Relaxed structures: Si5C3Ge2

Hydrostatic pressure was applied to Si5C3Ge2. The atoms and the lattice relaxed at each pressure.

Si5C3Ge2 (R3m), at 2.5 GPa, relaxed in PBEsol (VASP):
{"group": "R3m", "cell": {"a": 3.026, "c": 50.135}, "sites": [["C", "3a", 0, 0, 0.1839], ["C", "3a", 0, 0, 0.4168], ["C", "3a", 0, 0, 0.8002], ["Ge", "3a", 0, 0, 0.003], ["Ge", "3a", 0, 0, 0.5782], ["Si", "3a", 0, 0, 0.1461], ["Si", "3a", 0, 0, 0.3791], ["Si", "3a", 0, 0, 0.5295], ["Si", "3a", 0, 0, 0.7626], ["Si", "3a", 0, 0, 0.9506]]}

Si5C3Ge2 (R3m), at 5 GPa, relaxed in PBEsol (VASP):
{"group": "R3m", "cell": {"a": 3.009, "c": 49.818}, "sites": [["C", "3a", 0, 0, 0.184], ["C", "3a", 0, 0, 0.4166], ["C", "3a", 0, 0, 0.8002], ["Ge", "3a", 0, 0, 0.0029], ["Ge", "3a", 0, 0, 0.5784], ["Si", "3a", 0, 0, 0.1461], ["Si", "3a", 0, 0, 0.3788], ["Si", "3a", 0, 0, 0.5297], ["Si", "3a", 0, 0, 0.7625], ["Si", "3a", 0, 0, 0.951]]}

Si5C3Ge2 (R3m), at 10 GPa, relaxed in PBEsol (VASP):
{"group": "R3m", "cell": {"a": 2.978, "c": 49.255}, "sites": [["C", "3a", 0, 0, 0.2], ["C", "3a", 0, 0, 0.5839], ["C", "3a", 0, 0, 0.8159], ["Ge", "3a", 0, 0, 0.4213], ["Ge", "3a", 0, 0, 0.9971], ["Si", "3a", 0, 0, 0.0485], ["Si", "3a", 0, 0, 0.2378], ["Si", "3a", 0, 0, 0.4699], ["Si", "3a", 0, 0, 0.6218], ["Si", "3a", 0, 0, 0.8538]]}
